Relaxed structures: Sc3In2Ga2N7

The amount of As in Sc3In2Ga2N7 was varied, by putting it in place of one N atom (site 6 of 7) in cells of 56 and 14 atoms. In each cell the atoms and the lattice relaxed.

Sc3In2Ga2N7 (R3m), relaxed in r2SCAN:
{"group": "R3m", "cell": {"a": 3.18, "c": 53.51}, "sites": [["Ga", "3a", 0, 0, 0.0013], ["Ga", "3a", 0, 0, 0.4261], ["In", "3a", 0, 0, 0.1407], ["In", "3a", 0, 0, 0.5728], ["N", "3a", 0, 0, 0.0708], ["N", "3a", 0, 0, 0.2136], ["N", "3a", 0, 0, 0.3566], ["N", "3a", 0, 0, 0.4998], ["N", "3a", 0, 0, 0.6459], ["N", "3a", 0, 0, 0.7812], ["N", "3a", 0, 0, 0.9319], ["Sc", "3a", 0, 0, 0.2889], ["Sc", "3a", 0, 0, 0.7137], ["Sc", "3a", 0, 0, 0.8568]]}

Sc3In2Ga2N7 (R3m), relaxed in r2SCAN+SOC:
{"group": "R3m", "cell": {"a": 3.18, "c": 53.508}, "sites": [["Ga", "3a", 0, 0, 0.0013], ["Ga", "3a", 0, 0, 0.4261], ["In", "3a", 0, 0, 0.1407], ["In", "3a", 0, 0, 0.5728], ["N", "3a", 0, 0, 0.0708], ["N", "3a", 0, 0, 0.2136], ["N", "3a", 0, 0, 0.3566], ["N", "3a", 0, 0, 0.4998], ["N", "3a", 0, 0, 0.6459], ["N", "3a", 0, 0, 0.7812], ["N", "3a", 0, 0, 0.9319], ["Sc", "3a", 0, 0, 0.2889], ["Sc", "3a", 0, 0, 0.7137], ["Sc", "3a", 0, 0, 0.8568]]}

Sc3In2Ga2N7 (R3m), relaxed in HISS:
{"group": "R3m", "cell": {"a": 3.153, "c": 53.163}, "sites": [["Ga", "3a", 0, 0, 0.0013], ["Ga", "3a", 0, 0, 0.4263], ["In", "3a", 0, 0, 0.1407], ["In", "3a", 0, 0, 0.5727], ["N", "3a", 0, 0, 0.071], ["N", "3a", 0, 0, 0.2137], ["N", "3a", 0, 0, 0.3565], ["N", "3a", 0, 0, 0.4996], ["N", "3a", 0, 0, 0.6459], ["N", "3a", 0, 0, 0.7814], ["N", "3a", 0, 0, 0.9316], ["Sc", "3a", 0, 0, 0.2888], ["Sc", "3a", 0, 0, 0.7138], ["Sc", "3a", 0, 0, 0.8567]]}

As substituting for N (site 6 of 7) in Sc3In2Ga2N7 (R3m), 3.57% As, relaxed in r2SCAN:
{"group": "R3m", "cell": {"a": 6.415, "c": 54.179}, "sites": [["As", "3a", 0, 0, 0.9303], ["Ga", "3a", 0, 0, 0.0026], ["Ga", "3a", 0, 0, 0.4262], ["Ga", "9b", 0.0011, 0.5006, 0.4261], ["Ga", "9b", 0.0118, 0.5059, 0.0028], ["In", "3a", 0, 0, 0.1402], ["In", "3a", 0, 0, 0.5743], ["In", "9b", 0.1672, 0.3344, 0.4733], ["In", "9b", 0.1747, 0.3495, 0.903], ["N", "3a", 0, 0, 0.071], ["N", "3a", 0, 0, 0.212], ["N", "3a", 0, 0, 0.3578], ["N", "3a", 0, 0, 0.4983], ["N", "3a", 0, 0, 0.6478], ["N", "3a", 0, 0, 0.7808], ["N", "9b", 0, 0.5, 0.7809], ["N", "9b", 0.0002, 0.5001, 0.4987], ["N", "9b", 0.0064, 0.5032, 0.2114], ["N", "9b", 0.1668, 0.3337, 0.4044], ["N", "9b", 0.1671, 0.3342, 0.691], ["N", "9b", 0.1675, 0.335, 0.2662], ["N", "9b", 0.1681, 0.3362, 0.9809], ["Sc", "3a", 0, 0, 0.2868], ["Sc", "3a", 0, 0, 0.7137], ["Sc", "3a", 0, 0, 0.8556], ["Sc", "9b", 0.0014, 0.5007, 0.7147], ["Sc", "9b", 0.017, 0.5085, 0.2924], ["Sc", "9b", 0.1701, 0.3403, 0.1884]]}

As substituting for N (site 6 of 7) in Sc3In2Ga2N7 (R3m), 3.57% As, relaxed in PBEsol:
{"group": "R3m", "cell": {"a": 6.397, "c": 53.924}, "sites": [["As", "3a", 0, 0, 0.9303], ["Ga", "3a", 0, 0, 0.0026], ["Ga", "3a", 0, 0, 0.426], ["Ga", "9b", 0.0011, 0.5005, 0.4259], ["Ga", "9b", 0.0116, 0.5058, 0.0029], ["In", "3a", 0, 0, 0.1403], ["In", "3a", 0, 0, 0.5746], ["In", "9b", 0.1672, 0.3344, 0.4734], ["In", "9b", 0.1748, 0.3497, 0.9029], ["N", "3a", 0, 0, 0.0707], ["N", "3a", 0, 0, 0.2118], ["N", "3a", 0, 0, 0.3579], ["N", "3a", 0, 0, 0.4985], ["N", "3a", 0, 0, 0.6479], ["N", "3a", 0, 0, 0.7807], ["N", "9b", 0.0001, 0.5001, 0.7807], ["N", "9b", 0.0002, 0.5001, 0.4989], ["N", "9b", 0.0066, 0.5033, 0.2113], ["N", "9b", 0.1668, 0.3337, 0.4041], ["N", "9b", 0.167, 0.3341, 0.6911], ["N", "9b", 0.1676, 0.3351, 0.2665], ["N", "9b", 0.168, 0.336, 0.9808], ["Sc", "3a", 0, 0, 0.2867], ["Sc", "3a", 0, 0, 0.7137], ["Sc", "3a", 0, 0, 0.8556], ["Sc", "9b", 0.0014, 0.5007, 0.7147], ["Sc", "9b", 0.0171, 0.5085, 0.2927], ["Sc", "9b", 0.1702, 0.3404, 0.1885]]}

As substituting for N (site 6 of 7) in Sc3In2Ga2N7 (R3m), 3.57% As, relaxed in r2SCAN+SOC:
{"group": "R3m", "cell": {"a": 6.415, "c": 54.174}, "sites": [["As", "3a", 0, 0, 0.0697], ["Ga", "3a", 0, 0, 0.5738], ["Ga", "3a", 0, 0, 0.9974], ["Ga", "9b", 0.1672, 0.3345, 0.9073], ["Ga", "9b", 0.1726, 0.3452, 0.3305], ["In", "3a", 0, 0, 0.4257], ["In", "3a", 0, 0, 0.8598], ["In", "9b", 0.001, 0.5005, 0.86], ["In", "9b", 0.0162, 0.5081, 0.4304], ["N", "3a", 0, 0, 0.2192], ["N", "3a", 0, 0, 0.3522], ["N", "3a", 0, 0, 0.5017], ["N", "3a", 0, 0, 0.6422], ["N", "3a", 0, 0, 0.788], ["N", "3a", 0, 0, 0.929], ["N", "9b", 0.0003, 0.5002, 0.929], ["N", "9b", 0.0008, 0.5004, 0.6423], ["N", "9b", 0.0016, 0.5008, 0.0672], ["N", "9b", 0.0028, 0.5014, 0.3524], ["N", "9b", 0.1667, 0.3334, 0.5524], ["N", "9b", 0.1667, 0.3335, 0.8347], ["N", "9b", 0.1699, 0.3398, 0.1219], ["Sc", "3a", 0, 0, 0.1444], ["Sc", "3a", 0, 0, 0.2863], ["Sc", "3a", 0, 0, 0.7132], ["Sc", "9b", 0.0069, 0.5035, 0.1449], ["Sc", "9b", 0.1674, 0.3348, 0.6186], ["Sc", "9b", 0.1752, 0.3504, 0.0409]]}

As substituting for N (site 6 of 7) in Sc3In2Ga2N7 (R3m), 3.57% As, relaxed in HISS:
{"group": "R3m", "cell": {"a": 6.361, "c": 53.8}, "sites": [["As", "3a", 0, 0, 0.9301], ["Ga", "3a", 0, 0, 0.0025], ["Ga", "3a", 0, 0, 0.4264], ["Ga", "9b", 0.0008, 0.5004, 0.4263], ["Ga", "9b", 0.0112, 0.5056, 0.0028], ["In", "3a", 0, 0, 0.1401], ["In", "3a", 0, 0, 0.5742], ["In", "9b", 0.1672, 0.3343, 0.4733], ["In", "9b", 0.1748, 0.3495, 0.903], ["N", "3a", 0, 0, 0.0712], ["N", "3a", 0, 0, 0.2122], ["N", "3a", 0, 0, 0.3578], ["N", "3a", 0, 0, 0.4981], ["N", "3a", 0, 0, 0.6478], ["N", "3a", 0, 0, 0.7811], ["N", "9b", 0.0001, 0.5, 0.4985], ["N", "9b", 0.0001, 0.5001, 0.7811], ["N", "9b", 0.0063, 0.5031, 0.2116], ["N", "9b", 0.1668, 0.3336, 0.4046], ["N", "9b", 0.167, 0.3341, 0.6909], ["N", "9b", 0.1675, 0.3351, 0.2658], ["N", "9b", 0.1681, 0.3362, 0.9809], ["Sc", "3a", 0, 0, 0.287], ["Sc", "3a", 0, 0, 0.7139], ["Sc", "3a", 0, 0, 0.8556], ["Sc", "9b", 0.0014, 0.5007, 0.7147], ["Sc", "9b", 0.017, 0.5085, 0.2922], ["Sc", "9b", 0.17, 0.3399, 0.1884]]}

As substituting for N (site 6 of 7) in Sc3In2Ga2N7 (R3m), 3.57% As, relaxed in HSE06:
{"group": "R3m", "cell": {"a": 6.396, "c": 54.056}, "sites": [["As", "3a", 0, 0, 0.0698], ["Ga", "3a", 0, 0, 0.5737], ["Ga", "3a", 0, 0, 0.9975], ["Ga", "9b", 0.1672, 0.3343, 0.9072], ["Ga", "9b", 0.1725, 0.3449, 0.3305], ["In", "3a", 0, 0, 0.4257], ["In", "3a", 0, 0, 0.8598], ["In", "9b", 0.001, 0.5005, 0.86], ["In", "9b", 0.0161, 0.5081, 0.4304], ["N", "3a", 0, 0, 0.2191], ["N", "3a", 0, 0, 0.3522], ["N", "3a", 0, 0, 0.5017], ["N", "3a", 0, 0, 0.6422], ["N", "3a", 0, 0, 0.788], ["N", "3a", 0, 0, 0.929], ["N", "9b", 0.0003, 0.5001, 0.9289], ["N", "9b", 0.0007, 0.5003, 0.6423], ["N", "9b", 0.0018, 0.5009, 0.0672], ["N", "9b", 0.0026, 0.5013, 0.3525], ["N", "9b", 0.1667, 0.3334, 0.5524], ["N", "9b", 0.1667, 0.3334, 0.8347], ["N", "9b", 0.1699, 0.3398, 0.1219], ["Sc", "3a", 0, 0, 0.1444], ["Sc", "3a", 0, 0, 0.2862], ["Sc", "3a", 0, 0, 0.7132], ["Sc", "9b", 0.007, 0.5035, 0.1449], ["Sc", "9b", 0.1674, 0.3348, 0.6186], ["Sc", "9b", 0.1752, 0.3505, 0.041]]}

As substituting for N (site 6 of 7) in Sc3In2Ga2N7 (R3m), 14.3% As, relaxed in r2SCAN:
14
Lattice="-3.1688 0 0 1.5844 -2.7442 0 1.5844 0.9147 21.4028" pbc="T T T"
N -1.584 -0.915 0.256
Sc 0 -1.829 1.392
As 0 0 3.591
In -1.584 -0.915 7.501
N 0 -1.829 9.047
Sc 0 0 10.204
N 1.584 -0.915 11.58
In 0 -1.829 12.858
N 0 0 14.382
Ga 1.584 -0.915 15.432
N 0 -1.829 16.735
Sc 0 0 17.896
N 1.584 -0.915 19.293
Ga 0 -1.829 20.353

As substituting for N (site 6 of 7) in Sc3In2Ga2N7 (R3m), 14.3% As, relaxed in PBEsol:
14
Lattice="-3.1576 0 0 1.5788 -2.7345 0 1.5788 0.9115 20.9596" pbc="T T T"
N -1.579 -0.912 0.348
Sc 0 -1.823 1.469
As 0 0 3.67
In -1.579 -0.912 7.203
N 0 -1.823 8.748
Sc 0 0 9.892
N 1.579 -0.912 11.252
In 0 -1.823 12.532
N 0 0 14.061
Ga 1.579 -0.912 15.109
N 0 -1.823 16.411
Sc 0 0 17.558
N 1.579 -0.912 18.942
Ga 0 -1.823 20.002

As substituting for N (site 6 of 7) in Sc3In2Ga2N7 (R3m), 14.3% As, relaxed in r2SCAN+SOC:
14
Lattice="-3.1688 0 0 1.5844 -2.7443 0 1.5844 0.9148 21.4086" pbc="T T T"
N -1.584 -0.915 0.256
Sc 0 -1.83 1.39
As 0 0 3.591
In -1.584 -0.915 7.504
N 0 -1.83 9.052
Sc 0 0 10.207
N 1.584 -0.915 11.585
In 0 -1.83 12.861
N 0 0 14.387
Ga 1.584 -0.915 15.435
N 0 -1.83 16.74
Sc 0 0 17.899
N 1.584 -0.915 19.299
Ga 0 -1.83 20.357

As substituting for N (site 6 of 7) in Sc3In2Ga2N7 (R3m), 14.3% As, relaxed in HSE06:
14
Lattice="-3.1577 0 0 1.5788 -2.7346 0 1.5788 0.9115 21.6116" pbc="T T T"
N -1.579 -0.912 0.197
Sc 0 -1.823 1.331
As 0 0 3.547
In -1.579 -0.912 7.67
N 0 -1.823 9.219
Sc 0 0 10.37
N 1.579 -0.912 11.746
In 0 -1.823 13.014
N 0 0 14.536
Ga 1.579 -0.912 15.582
N 0 -1.823 16.889
Sc 0 0 18.044
N 1.579 -0.912 19.442
Ga 0 -1.823 20.499
